Relaxed structures: Li2PdP2O7

A uniaxial stress strained Li2PdP2O7 along [100]. Positive strain is tensile. The atoms and the rest of the lattice relaxed, so that the only stress is the imposed one.

Li2PdP2O7 (Imma), +0.75% uniaxial strain along [100], relaxed in PBE (VASP):
{"group": "Imma", "cell": {"a": 6.554, "b": 13.155, "c": 7.275}, "sites": [["Li", "8g", 0.25, 0.0193, 0.25], ["O", "4e", 0, 0.25, 0.6511], ["O", "8h", 0, 0.0592, 0.6979], ["O", "16j", 0.1978, 0.1349, 0.4324], ["P", "8h", 0, 0.14, 0.5507], ["Pd", "4c", 0.25, 0.25, 0.25]]}

Li2PdP2O7 (Imma), +1.5% uniaxial strain along [100], relaxed in PBE (VASP):
{"group": "Imma", "cell": {"a": 6.603, "b": 13.149, "c": 7.244}, "sites": [["Li", "8g", 0.25, 0.0192, 0.25], ["O", "4e", 0, 0.25, 0.6522], ["O", "8h", 0, 0.059, 0.6992], ["O", "16j", 0.1964, 0.1348, 0.4327], ["P", "8h", 0, 0.1399, 0.5514], ["Pd", "4c", 0.25, 0.25, 0.25]]}

Li2PdP2O7 (Imma), +2.25% uniaxial strain along [100], relaxed in PBE (VASP):
{"group": "Imma", "cell": {"a": 6.652, "b": 13.141, "c": 7.208}, "sites": [["Li", "8g", 0.25, 0.019, 0.75], ["O", "4e", 0, 0.25, 0.3464], ["O", "8h", 0, 0.0588, 0.2993], ["O", "16j", 0.1951, 0.1348, 0.5669], ["P", "8h", 0, 0.1399, 0.4477], ["Pd", "4d", 0.25, 0.25, 0.75]]}

Li2PdP2O7 (Imma), +2.25% uniaxial strain along [100], other dimensions held, relaxed in PBE (VASP):
{"group": "Imma", "cell": {"a": 6.652, "b": 13.164, "c": 7.308}, "sites": [["Li", "8g", 0.25, 0.0182, 0.75], ["O", "4e", 0, 0.25, 0.3522], ["O", "8h", 0, 0.0595, 0.3044], ["O", "16j", 0.195, 0.1348, 0.5694], ["P", "8h", 0, 0.1399, 0.4516], ["Pd", "4d", 0.25, 0.25, 0.75]]}
